Relaxed structures: LaCoGe2

In LaCoGe2, every Ge atom was replaced by Si, Ga or Pb. Each began in the structure of LaCoGe2, and the atoms and the lattice relaxed within its symmetry.

LaCoGe2 (Cmcm), relaxed in r2SCAN (VASP):
{"group": "Cmcm", "cell": {"a": 4.317, "b": 16.767, "c": 4.235}, "sites": [["Co", "4c", 0, 0.3169, 0.75], ["Ge", "4c", 0, 0.2503, 0.25], ["Ge", "4c", 0, 0.4541, 0.75], ["La", "4c", 0, 0.1094, 0.75]]}

LaCoGe2 (Cmcm), relaxed in PBEsol (VASP):
{"group": "Cmcm", "cell": {"a": 4.256, "b": 16.682, "c": 4.204}, "sites": [["Co", "4c", 0, 0.3175, 0.75], ["Ge", "4c", 0, 0.2502, 0.25], ["Ge", "4c", 0, 0.4545, 0.75], ["La", "4c", 0, 0.1096, 0.75]]}

LaCoGa2 (Cmcm), relaxed in PBEsol (VASP):
{"group": "Cmcm", "cell": {"a": 4.163, "b": 17.498, "c": 4.169}, "sites": [["Co", "4c", 0, 0.3229, 0.75], ["Ga", "4c", 0, 0.2495, 0.25], ["Ga", "4c", 0, 0.4588, 0.75], ["La", "4c", 0, 0.1119, 0.75]]}

LaCoPb2 (Cmcm), unstable to distortion according to a learned potential, relaxed in PBEsol (VASP):
{"group": "Cmcm", "cell": {"a": 4.585, "b": 18.294, "c": 4.678}, "sites": [["Co", "4c", 0, 0.3154, 0.25], ["La", "4c", 0, 0.1131, 0.25], ["Pb", "4c", 0, 0.2511, 0.75], ["Pb", "4c", 0, 0.4501, 0.25]]}

LaCoSi2 (Cmcm), held on the lattice of LaCoGe2, relaxed in r2SCAN (VASP):
{"group": "Cmcm", "cell": {"a": 4.317, "b": 16.765, "c": 4.235}, "sites": [["Co", "4c", 0, 0.3169, 0.75], ["La", "4c", 0, 0.1094, 0.75], ["Si", "4c", 0, 0.2506, 0.25], ["Si", "4c", 0, 0.4547, 0.75]]}

LaCoSi2 (Cmcm), held on the lattice of LaCoGe2, relaxed in PBEsol (VASP):
{"group": "Cmcm", "cell": {"a": 4.256, "b": 16.681, "c": 4.203}, "sites": [["Co", "4c", 0, 0.3172, 0.75], ["La", "4c", 0, 0.1093, 0.75], ["Si", "4c", 0, 0.2503, 0.25], ["Si", "4c", 0, 0.455, 0.75]]}
